Relaxed structures: LaScTa2O8

One point defect at a time was put into LaScTa2O8: O vacancy (site 6 of 8); O interstitial. The perfect cell has 24 atoms. Its lattice was held, and the atoms relaxed.

A neutral O vacancy (site 6 of 8) in LaScTa2O8 (Cm), 24-atom cell, relaxed in PBE (VASP):
23
Lattice="-0.2206 3.9248 5.5808 -0.2206 -3.9248 5.5808 7.6264 -1.9624 -0.2883" pbc="T T T"
O 6.229 -1.951 1.288
O 4.423 -0.06 2.053
O 2.361 -1.98 2.574
O 7.067 0.237 2.786
La 4.605 -1.956 3.514
Ta 1.177 1.93 4.014
Ta 1.182 -2.015 4.054
O 1.366 0.014 4.405
O 4.686 -4.068 5.032
O 4.672 0.152 5.044
O 2.829 -1.965 5.338
O -0.036 1.958 5.748
O -0.033 -1.936 5.76
Sc 2.886 -3.974 6.072
Sc 2.886 -0.002 6.113
Ta 6.077 -3.928 6.542
Ta 6.091 0.023 6.528
O 5.753 -1.949 6.552
O 4.222 0.066 7.644
O 2.239 -1.939 8.246
O 6.902 -0.177 8.357
La 4.574 -1.965 8.933
O 1.168 -0.024 10.047

A neutral O interstitial in LaScTa2O8 (Cm), 24-atom cell, relaxed in PBE (VASP):
25
Lattice="-0.2206 3.9248 5.5808 -0.2206 -3.9248 5.5808 7.6264 -1.9624 -0.2883" pbc="T T T"
O 6.012 -2.038 1.109
O 4.464 -0.03 2.009
O 2.19 -1.276 2.432
O 7.13 -0.127 2.74
O 7.051 -3.948 2.773
La 4.532 -2.049 3.361
Ta 1.054 -2.036 4.054
Ta 1.135 1.877 4.053
O 1.252 -0.061 4.553
O 4.719 -3.959 4.983
O 4.702 -0.12 4.978
O 2.778 -2.043 5.216
O 2.823 1.888 5.346
O -0.056 -2.086 5.705
O -0.077 1.924 5.747
Sc 2.845 -3.987 6.075
Sc 2.839 -0.09 6.07
Ta 6.046 -3.997 6.515
Ta 6.033 -0.083 6.49
O 5.936 -2.043 6.732
O 4.2 -0.131 7.597
O 1.937 1.16 8.001
O 2.138 -2.08 8.179
La 4.379 -2.034 9.05
O 1.057 -0.103 10.069
